Magnetic moments of Cs2FeP2O7 (Cc)

The starting structure is that of Cs2CuP2O7 (Cc), with Cu replaced by Fe.

VASP relaxed the atoms and the lattice in PBE+U, with PBE PAW potentials (O, P, Fe_pv, Cs_sv), a 520 eV cutoff, Gaussian smearing of 0.05 eV, U = 5.3 eV on Fe d and 4×4×3 k-points along the computed cell's own vectors. r2SCAN was run once at that geometry, with no U, from the same starting spins. The spins are collinear and spin–orbit coupling is left out, so no moment has an orbital part. An atom's moment is the part within a sphere round it, so the atoms' moments needn't add up to the cell's. In a test, such moments on V to Ni lay typically 0.2 to 0.4 μB from measured ordered moments. In a test, a search of spin orders like the one below ended with antiparallel spins for three in four known antiferromagnets, and with parallel ones for seven in eight ferromagnets.

Computing times, on virtual CPUs of a shared Intel Xeon server
Method | k-points | Work | Runs | Total CPU time
PBE+U (VASP) | 4×4×3 | 1 cell of 24 atoms, relaxed | 6 | 6.7 h
r2SCAN (VASP) | 4×4×3 | 1 cell of 24 atoms, fixed geometry | 1 | 3.1 h
A total includes any relaxation, mostly from another method's geometry, and further runs for band edges, spin states, other properties or references, whose cells and meshes can differ.

The PBE+U formation energy is against the pure elements, each relaxed by the same method but with no U on Fe. It includes the fitted corrections of Wang et al. (2021) that the Materials Project uses: −0.687 eV for each O and −2.256 eV for each Fe. In a test on known compounds, such values lay typically 0.05 eV per atom from measured enthalpies, and over 0.18 in one case of ten. It doesn't show whether the crystal is stable against other compounds.

Property | Method and value
Net spin moment of the 24-atom cell | PBE+U gives 0.00 μB, r2SCAN gives 0.00 μB
Formation energy | PBE+U gives −2.558 eV/atom
Volume | PBE+U gives 20.17 Å³ per atom

In PBE+U the state given has antiparallel spins that cancel, and a gap at the computed k-points. Its spins started with sizes of 5 μB on Fe. The crystal was first relaxed from a start with parallel spins, and one other pattern of signs was then tried at that geometry. That lay 1 meV per atom of Fe below the first state, so it was relaxed in its turn and is the one given. The first had parallel spins, with a net moment of 8.00 μB for this cell. So small a difference leaves the true order open. The relaxation kept the symmetry of the atoms and their starting spins. Any distortions of under 0.02 Å were then averaged out.

The crystal is monoclinic (Cc). Its 24-atom cell in fractional coordinates:
a, b, c = 7.632, 7.632, 10.402 Å; α, β, γ = 101.01°, 101.01°, 120.14°
O 0.7227 0.8729 0.432
O 0.8729 0.7227 0.932
O 0.0187 0.8036 0.4362
O 0.8036 0.0187 0.9362
O 0.4486 0.7841 0.9814
O 0.7841 0.4486 0.4814
O 0.0353 0.0371 0.158
O 0.0371 0.0353 0.658
O 0.1712 0.106 0.9565
O 0.106 0.1712 0.4565
O 0.5368 0.1103 0.8987
O 0.1103 0.5368 0.3987
O 0.7317 0.1722 0.1454
O 0.1722 0.7317 0.6454
P 0.6141 0.0124 0.9939
P 0.0124 0.6141 0.4939
P 0.9773 0.9619 0.9982
P 0.9619 0.9773 0.4982
Fe 0.9889 0.2293 0.29
Fe 0.2293 0.9889 0.79
Cs 0.6229 0.5323 0.1314
Cs 0.5323 0.6229 0.6314
Cs 0.4039 0.9791 0.3133
Cs 0.9791 0.4039 0.8133

Spin moments in μB, in the same order of atoms:
PBE+U: 0.00 0.00 0.00 0.00 0.00 0.00 0.02 −0.02 −0.02 0.02 −0.02 0.02 0.02 −0.02 0.00 0.00 0.00 0.00 3.74 −3.74 0.00 0.00 0.00 0.00
r2SCAN: 0.00 0.00 0.00 0.00 0.00 0.00 0.04 −0.04 −0.05 0.05 −0.04 0.04 0.05 −0.05 0.00 0.00 0.00 0.00 3.64 −3.64 0.00 0.00 0.00 0.00